Relaxed structures: GeBiSbTe4

Sheets with different numbers of (0001) layers were taken from layered GeBiSbTe4, stacked as in the bulk. Each sheet stands free in vacuum, and its atoms and in-plane lattice relaxed.

GeBiSbTe4 (R3m), relaxed in LDA (SIESTA):
{"group": "R3m", "cell": {"a": 4.289, "c": 40.42}, "sites": [["Bi", "3a", 0, 0, 0.0029], ["Ge", "3a", 0, 0, 0.4311], ["Sb", "3a", 0, 0, 0.5703], ["Te", "3a", 0, 0, 0.1324], ["Te", "3a", 0, 0, 0.2867], ["Te", "3a", 0, 0, 0.7146], ["Te", "3a", 0, 0, 0.8619]]}

A sheet of GeBiSbTe4 (R3m), 1 layer, relaxed in r2SCAN+rVV10 (our DFT code):
7
Lattice="4.2524 0 0 -2.1262 3.6827 0 0 0 24.2744" pbc="T T F"
Te 0 0 6.554
Ge 2.126 1.228 7.932
Te 0 2.455 10.122
Bi 0 0 11.925
Te 2.126 1.228 14.039
Sb 0 2.455 16.035
Te 0 0 17.731

A sheet of GeBiSbTe4 (R3m), 1 layer, relaxed in LDA (SIESTA):
7
Lattice="4.2327 0 0 -2.1163 3.6656 0 0 0 24.2744" pbc="T T F"
Te 0 0 6.625
Ge 2.116 1.222 8.023
Te 0 2.444 10.096
Bi 0 0 11.916
Te 2.116 1.222 14
Sb 0 2.444 15.983
Te 0 0 17.693

A sheet of GeBiSbTe4 (R3m), 2 layers, relaxed in r2SCAN+rVV10 (our DFT code):
14
Lattice="4.2627 0 0 -2.1314 3.6916 0 0 0 38.2829" pbc="T T F"
Te 0 0 6.476
Ge 2.131 1.231 7.849
Te 0 2.461 10.034
Bi 0 0 11.83
Te 2.131 1.231 13.939
Sb 0 2.461 15.925
Te 0 0 17.626
Te 2.131 1.231 20.676
Ge 0 2.461 22.056
Te 0 0 24.225
Bi 2.131 1.231 26.027
Te 0 2.461 28.129
Sb 0 0 30.125
Te 2.131 1.231 31.813

A sheet of GeBiSbTe4 (R3m), 2 layers, relaxed in LDA (SIESTA):
14
Lattice="4.2587 0 0 -2.1293 3.6881 0 0 0 38.2829" pbc="T T F"
Te 0 0 6.856
Ge 2.129 1.229 8.241
Te 0 2.459 10.309
Bi 0 0 12.114
Te 2.129 1.229 14.186
Sb 0 2.459 16.157
Te 0 0 17.871
Te 2.129 1.229 20.469
Ge 0 2.459 21.876
Te 0 0 23.913
Bi 2.129 1.229 25.73
Te 0 2.459 27.786
Sb 0 0 29.768
Te 2.129 1.229 31.455
